Computed properties of AgCu2AsTe4 (Pmn21)

This crystal was built from AgCu2PS4 (Pmn21) by replacing P by As, then replacing S by Te.

The geometry is from PBEsol (our DFT code, 420 eV cutoff) under symmetry constraints. Single-point runs followed with MGGAC (VASP). Values from the machine-learned potential MACE-MPA-0 and r2SCAN (our DFT code) follow a separate relaxation.

Computing times, on virtual CPUs of a shared AMD EPYC server
Method | k-points | One run
PBEsol (our DFT code) | 4×5×5 | 2.1 min on 2 CPUs
MGGAC (VASP) | 4×5×5 | not given
r2SCAN (our DFT code) | 4×5×5 | 2.2 min on 2 CPUs
HSE06 (VASP) | 3×3×3 | not given
MACE-MPA-0 | n/a | under 1 s on 1 CPU
One run is the wall time to compute the 16-atom cell from scratch, at fixed geometry with those k-points, plus any analysis of its bands, orbitals and charges, which differs between methods.

MGGAC is a meta-GGA whose exchange comes from a model hole and depends on the kinetic energy density alone. The density of states is a broadened average over interpolated bands, and can be 20% or more from the value at the Fermi level itself.

data_AgCu2AsTe4
_symmetry_space_group_name_H-M 'Pmn21'
_symmetry_Int_Tables_number 31
_cell_length_a 8.557
_cell_length_b 7.259
_cell_length_c 7.005
_cell_angle_alpha 90
_cell_angle_beta 90
_cell_angle_gamma 90
loop_
_atom_site_label
_atom_site_fract_x
_atom_site_fract_y
_atom_site_fract_z
As1 0 0.1694 0.4973
Te1 0 0.8182 0.3856
Te2 0 0.2016 0.8798
Te3 0.2482 0.3468 0.3627
Cu1 0.2526 0.3315 0.0023
Ag1 0 0.8463 0.9989

At 0 K, PBEsol finds no imaginary vibration at the zone centre. In PBEsol it is unstable against its elements.

Property | PBEsol | MACE-MPA-0 | MGGAC | r2SCAN
Formation energy (eV/atom) | 0.031 | −0.050 | n/a | −0.042
Volume per atom (Å³) | 27.20 | 28.92 | n/a | 28.01
Bulk modulus (GPa) | n/a | 40 | n/a | 52
Density of states within 0.4 eV of E_F (states/eV per atom) | 0.41 | n/a | 0.25 | 0.34
Shear modulus (GPa) | n/a | 11 | n/a | 19
Debye temperature from elasticity (K) | n/a | 146 | n/a | 195
Highest phonon at Γ (cm⁻¹) | 200 | 179 | n/a | 199

It has no band gap in PBEsol.